Relaxed structures: In2AlP2Sb

In In2AlP2Sb, one In atom in 12 (site 3 of 4) was replaced by Ru or Sn. All runs used one cell of 36 atoms, in which the atoms and the lattice relaxed.

Ru substituting for In (site 3 of 4) in In2AlP2Sb (P3m1), 1 in 12, spin-polarized, relaxed in PBEsol (VASP):
{"group": "P31m", "cell": {"a": 7.258, "c": 20.517}, "sites": [["Al", "1a", 0, 0, 0.1718], ["Al", "2b", "1/3", "2/3", 0.1709], ["Al", "3c", 0, 0.6743, 0.5124], ["In", "2b", "1/3", "2/3", 0.656], ["In", "3c", 0, 0.3292, 0.8169], ["In", "3c", 0, 0.3349, 0.3272], ["In", "3c", 0, 0.668, 0.0163], ["P", "1a", 0, 0, 0.2869], ["P", "1a", 0, 0, 0.7686], ["P", "2b", "1/3", "2/3", 0.2856], ["P", "2b", "1/3", "2/3", 0.7806], ["P", "3c", 0, 0.6667, 0.1401], ["P", "3c", 0, 0.7013, 0.6273], ["Ru", "1a", 0, 0, 0.6597], ["Sb", "3c", 0, 0.3333, 0.9548], ["Sb", "3c", 0, 0.3386, 0.4638]]}

Sn substituting for In (site 3 of 4) in In2AlP2Sb (P3m1), 1 in 12, spin-polarized, relaxed in PBEsol (VASP):
{"group": "P31m", "cell": {"a": 7.324, "c": 20.693}, "sites": [["Al", "1a", 0, 0, 0.1698], ["Al", "2b", "1/3", "2/3", 0.1699], ["Al", "3c", 0, 0.6664, 0.5057], ["In", "2b", "1/3", "2/3", 0.6621], ["In", "3c", 0, 0.3332, 0.3231], ["In", "3c", 0, 0.3348, 0.8243], ["In", "3c", 0, 0.6662, 0.0175], ["P", "1a", 0, 0, 0.284], ["P", "1a", 0, 0, 0.784], ["P", "2b", "1/3", "2/3", 0.2842], ["P", "2b", "1/3", "2/3", 0.7847], ["P", "3c", 0, 0.6611, 0.6202], ["P", "3c", 0, 0.6664, 0.1404], ["Sb", "3c", 0, 0.3328, 0.9594], ["Sb", "3c", 0, 0.3332, 0.4597], ["Sn", "1a", 0, 0, 0.6595]]}
